Crystal record: V2Mo2Ge3Si5 (Amm2)

The starting structure is that of MoSi2 (I4/mmm), with 3/8 of the Si replaced by Ge and 1/2 of the Mo replaced by V in one ordered arrangement.

The geometry is from r2SCAN (VASP, 500 eV cutoff) under symmetry constraints. Values from PBEsol (VASP) and the machine-learned potential MACE-MPA-0 follow a separate relaxation.

Computing times, on virtual CPUs of a shared server
Method | k-points | One run
r2SCAN (VASP) | 3×8×8 | not given
r2SCAN (GPAW) | 3×8×8 | 3 min on 8 CPUs
PBEsol (VASP) | 3×8×8 | not given
SCAN (GPAW) | 3×8×8 | 2.7 min on 6 CPUs
MACE-MPA-0 | n/a | under 1 s on 1 CPU
One run is the wall time to compute the 12-atom cell from scratch, at fixed geometry with those k-points, plus any analysis of its bands, orbitals and charges, which differs between methods.

The density of states is a broadened average over interpolated bands, and can be 20% or more from the value at the Fermi level itself.

data_V2Mo2Ge3Si5
_symmetry_space_group_name_H-M 'Amm2'
_symmetry_Int_Tables_number 38
_cell_length_a 9.093
_cell_length_b 4.553
_cell_length_c 7.922
_cell_angle_alpha 90
_cell_angle_beta 90
_cell_angle_gamma 90
loop_
_atom_site_label
_atom_site_fract_x
_atom_site_fract_y
_atom_site_fract_z
Si1 0 0 0.3336
Si2 0.2502 0 0.8405
Si3 0.2455 0 0.1609
V1 0 0 0.0003
V2 0.5 0 0.9999
Ge1 0 0 0.6691
Ge2 0.5 0 0.3311
Ge3 0.5 0 0.6668
Mo1 0.2475 0 0.4982

At 0 K, MACE-MPA-0 finds no imaginary vibration in a supercell of 48 atoms.

Property | Method and value
Formation energy (eV/atom) | r2SCAN gives −0.273, PBEsol gives −0.417, MACE-MPA-0 gives −0.337
Volume per atom (Å³) | r2SCAN gives 13.66, PBEsol gives 13.55, MACE-MPA-0 gives 13.78
Bulk modulus (GPa) | MACE-MPA-0 gives 193
Density of states within 0.4 eV of E_F (states/eV per atom) | r2SCAN gives 0.34, PBEsol gives 0.35

It has no band gap in r2SCAN, and the states at the Fermi level are mainly V d and Mo d.